Crystal record: Hf3ZrCN3 (Immm)

The starting structure is that of HfN (Fm-3m), with 1/4 of the Hf replaced by Zr and 1/4 of the N replaced by C in one ordered arrangement.

Method
The geometry is from r2SCAN (our DFT code, 500 eV cutoff) under symmetry constraints. Values from PBEsol (our DFT code) follow a separate relaxation.

Computing times, on virtual CPUs of a shared AMD EPYC server
Method | k-points | One run
r2SCAN (our DFT code) | 11×11×11 | 2.4 min on 1 CPU
PBEsol (our DFT code) | 11×11×11 | 1.7 min on 1 CPU
SCAN+rVV10 (VASP) | 11×11×11 | not given
r2SCAN+SOC (our DFT code) | 11×11×11 | 78 s on 4 CPUs
HSE06 (our DFT code) | 9×9×9 | 2 min on 12 CPUs
RPA@r2SCAN (VASP) | n/a | not given
One run is the wall time to compute the 8-atom cell from scratch, at fixed geometry with those k-points, plus any analysis of its bands, orbitals and charges, which differs between methods. The RPA's time for a cell covers about twenty starts of its program, on the primitive cell and several k-meshes, which count as one run.

The formation energy's elemental references include diamond-cubic C. The resistivity is only the part that phonons cause in a perfect, ordered crystal, by the Boltzmann equation with harmonic phonons and no thermal expansion. In tests, half of 74 compounds measured 1.1 to 2 times r2SCAN's value, or 1.2 to 2.1 times PBEsol's, in part from their defects. A quarter measured more, carbides often several times as much, and a few about a third less than was computed. Spin-orbit coupling is left out, and can matter with Hf: in tests with Ta, W, Re, Ir and Pt, leaving it out put the resistivity 4 to 36% low. The mean over directions is the inverse of the mean conductivity, and is near a polycrystal's value.

Structure
Orthorhombic, Immm (No. 71), with a = 4.566 Å, b = 4.567 Å, c = 9.167 Å
C 2d (0, 1/2, 0)
N 4i (0, 0, 0.253), 2b (1/2, 0, 0)
Zr 2a (0, 0, 0)
Hf 4j (0, 1/2, 0.244), 2c (0, 0, 1/2)

Stability
At 0 K, r2SCAN finds no imaginary vibration in a supercell of 512 atoms. The RPA's numerical error is about 5 meV per atom in a crystal with a clear gap and 15 in one without, or at times three times that, so it doesn't resolve smaller differences. In RPA@r2SCAN (VASP), at the r2SCAN geometry, this crystal's formation energy from the elements is −1.649 eV/atom.

Properties
Method | Formation energy (eV/atom) | Volume per atom (Å³) | Resistivity from phonons at 300 K (mean over directions), in μΩ cm | Bulk modulus (GPa)
r2SCAN | −1.753 | 11.95 | 13.5 | n/a
PBEsol | −1.706 | 11.72 | 11.7 | 271

It has no band gap in r2SCAN, and the states at the Fermi level are mainly Hf d and Zr d. It has none in HSE06 either.